Tetragonal La2OS2 from first principles

La2OS2 was modelled from Bi2OS2 (P4/nmm) by replacing Bi by La.

Method
r2SCAN+D3(BJ): meta-GGA DFT (our DFT code), gave the structure
HSE06+D3(BJ): hybrid DFT (our DFT code), relaxed for itself
rVV10: plane-wave DFT (our DFT code), relaxed for itself

Computing times, on virtual CPUs of a shared AMD EPYC server
Method | k-points | One run
r2SCAN+D3(BJ) (our DFT code) | 6×6×2 | 34 s on 1 CPU
r2SCAN+D3(BJ) (VASP) | 6×6×2 | not given
rVV10 (our DFT code) | 6×6×2 | 24 s on 1 CPU
r2SCAN (our DFT code) | 6×6×2 | 32 s on 1 CPU
TASK (VASP) | 6×6×2 | not given
HISS (our DFT code) | 6×6×2 | 75 s on 2 CPUs
HSE06+D3(BJ) (our DFT code) | 6×6×2 | 82 s on 2 CPUs
One run is the wall time to compute the 10-atom cell from scratch, at fixed geometry with those k-points, plus any analysis of its bands, orbitals and charges, which differs between methods.

A machine-learned potential finds that this structure, once disturbed, distorts and gains at least 73 meV per atom. The formation energy's elemental references include the S8 molecule. HSE06+D3(BJ) (our DFT code): In tests on layered crystals, this functional made a layer's own lattice about 1% too small, and put the layers about 3% too close.

Structure
The crystal is tetragonal, P4/nmm (No. 129, origin choice 1), with a = 4.092 Å, c = 14.303 Å. Its sites are O 2a (0, 0, 0); S 2c (1/2, 0, 0.4083), 2c (0, 1/2, 0.1908); La 2c (1/2, 0, 0.0849), 2c (0, 1/2, 0.3727).

Properties
Property | Method and value
Band gap (eV) | r2SCAN+D3(BJ) gives 0.33, HSE06+D3(BJ) gives 0.67, rVV10 gives 0.08
Formation energy (eV/atom) | r2SCAN+D3(BJ) gives −2.969, HSE06+D3(BJ) gives −2.918, rVV10 gives −2.776
Volume per atom (Å³) | r2SCAN+D3(BJ) gives 23.95, HSE06+D3(BJ) gives 23.16, rVV10 gives 24.56
Harmonic-mean electron mass (m_e) | r2SCAN+D3(BJ) gives 0.459, HSE06+D3(BJ) gives 0.421
Harmonic-mean hole mass (m_e) | r2SCAN+D3(BJ) gives 1.19, HSE06+D3(BJ) gives 1.08

In r2SCAN+D3(BJ) the gap is direct; the valence edge is mainly S p and O p; the conduction edge is mainly La d. The hybrid HISS in our DFT code disagrees on the band gap, giving 1.05 eV. TASK in the program VASP disagrees on the band gap, giving 0.97 eV.

Stability
At 0 K, r2SCAN+D3(BJ) finds it unstable against strain.